Relaxed structures: Ba2ZnWO6

One point defect at a time was put into Ba2ZnWO6: Zn vacancy; Ba vacancy; Zn-on-W antisite. The perfect cell has 40 atoms. Its lattice was held, and the atoms relaxed.

A neutral Zn vacancy in Ba2ZnWO6 (Fm-3m), 40-atom cell, spin-polarized, relaxed in r2SCAN (VASP):
{"group": "Pm-3m", "cell": {"a": 8.138}, "sites": [["Ba", "8g", 0.2453, 0.2453, 0.2453], ["O", "6e", 0, 0, 0.2684], ["O", "6f", 0.2623, 0.5, 0.5], ["O", "12h", 0, 0.2391, 0.5], ["W", "1b", 0.5, 0.5, 0.5], ["W", "3d", 0, 0, 0.5], ["Zn", "3c", 0, 0.5, 0.5]]}

A neutral Zn vacancy in Ba2ZnWO6 (Fm-3m), 40-atom cell, spin-polarized, relaxed in PBEsol (VASP):
{"group": "Pm-3m", "cell": {"a": 8.089}, "sites": [["Ba", "8g", 0.2448, 0.2448, 0.2448], ["O", "6e", 0, 0, 0.2668], ["O", "6f", 0.2613, 0.5, 0.5], ["O", "12h", 0, 0.2401, 0.5], ["W", "1b", 0.5, 0.5, 0.5], ["W", "3d", 0, 0, 0.5], ["Zn", "3c", 0, 0.5, 0.5]]}

A neutral Ba vacancy in Ba2ZnWO6 (Fm-3m), 40-atom cell, spin-polarized, relaxed in r2SCAN (VASP):
{"group": "P-43m", "cell": {"a": 8.138}, "sites": [["Ba", "1b", 0.5, 0.5, 0.5], ["Ba", "3c", 0, 0.5, 0.5], ["Ba", "3d", 0, 0, 0.5], ["O", "12i", 0.012, 0.2549, 0.2549], ["O", "12i", 0.2503, 0.2503, 0.4873], ["W", "4e", 0.2443, 0.2443, 0.2443], ["Zn", "4e", 0.2465, 0.2465, 0.7535]]}

A neutral Ba vacancy in Ba2ZnWO6 (Fm-3m), 40-atom cell, spin-polarized, relaxed in PBEsol (VASP):
{"group": "P-43m", "cell": {"a": 8.089}, "sites": [["Ba", "1b", 0.5, 0.5, 0.5], ["Ba", "3c", 0, 0.5, 0.5], ["Ba", "3d", 0, 0, 0.5], ["O", "12i", 0.0113, 0.2554, 0.2554], ["O", "12i", 0.2507, 0.2507, 0.4885], ["W", "4e", 0.2453, 0.2453, 0.2453], ["Zn", "4e", 0.2467, 0.2467, 0.7533]]}

A neutral Zn-on-W antisite in Ba2ZnWO6 (Fm-3m), 40-atom cell, relaxed in r2SCAN (VASP):
{"group": "Pm-3m", "cell": {"a": 8.138}, "sites": [["Ba", "8g", 0.255, 0.255, 0.255], ["O", "6e", 0, 0, 0.2638], ["O", "6f", 0.2454, 0.5, 0.5], ["O", "12h", 0, 0.2379, 0.5], ["W", "3d", 0, 0, 0.5], ["Zn", "1a", 0, 0, 0], ["Zn", "1b", 0.5, 0.5, 0.5], ["Zn", "3c", 0, 0.5, 0.5]]}

A neutral Zn-on-W antisite in Ba2ZnWO6 (Fm-3m), 40-atom cell, relaxed in PBEsol (VASP):
{"group": "Pm-3m", "cell": {"a": 8.089}, "sites": [["Ba", "8g", 0.2552, 0.2552, 0.2552], ["O", "6e", 0, 0, 0.2629], ["O", "6f", 0.2456, 0.5, 0.5], ["O", "12h", 0, 0.2389, 0.5], ["W", "3d", 0, 0, 0.5], ["Zn", "1a", 0, 0, 0], ["Zn", "1b", 0.5, 0.5, 0.5], ["Zn", "3c", 0, 0.5, 0.5]]}
